Relaxed structures: InGaN2

Shear strain was applied to InGaN2 between [110] and [001]. The strain is the decrease of the right angle between them, in hundredths of a radian. Indices refer to the conventional cell of the ordered crystal (P-4m2). On the cubic axes of the simpler crystal in which Ga and In aren't told apart, [001] is of the type <100> and [110] is of the type <100>. Only the atoms relaxed in the strained cells.

InGaN2 (P-4m2), +1.8% shear strain between [110] and [001], relaxed in PBEsol (VASP):
{"group": "C2", "cell": {"a": 4.719, "b": 4.718, "c": 4.784, "beta": 91.03}, "sites": [["Ga", "2b", 0, 0.5002, 0.5], ["In", "2a", 0, 0.003, 0], ["N", "4c", 0.2491, 0.7484, 0.2801]]}

InGaN2 (P-4m2), +3.6% shear strain between [110] and [001], relaxed in PBEsol (VASP):
{"group": "C2", "cell": {"a": 4.719, "b": 4.718, "c": 4.785, "beta": 92.06}, "sites": [["Ga", "2b", 0, 0.5004, 0.5], ["In", "2a", 0, 0.0062, 0], ["N", "4c", 0.2481, 0.7467, 0.28]]}

InGaN2 (P-4m2), +5.4% shear strain between [110] and [001], relaxed in PBEsol (VASP):
{"group": "C2", "cell": {"a": 4.72, "b": 4.718, "c": 4.786, "beta": 93.09}, "sites": [["Ga", "2b", 0, 0.5006, 0.5], ["In", "2a", 0, 0.0092, 0], ["N", "4c", 0.2471, 0.7451, 0.2798]]}
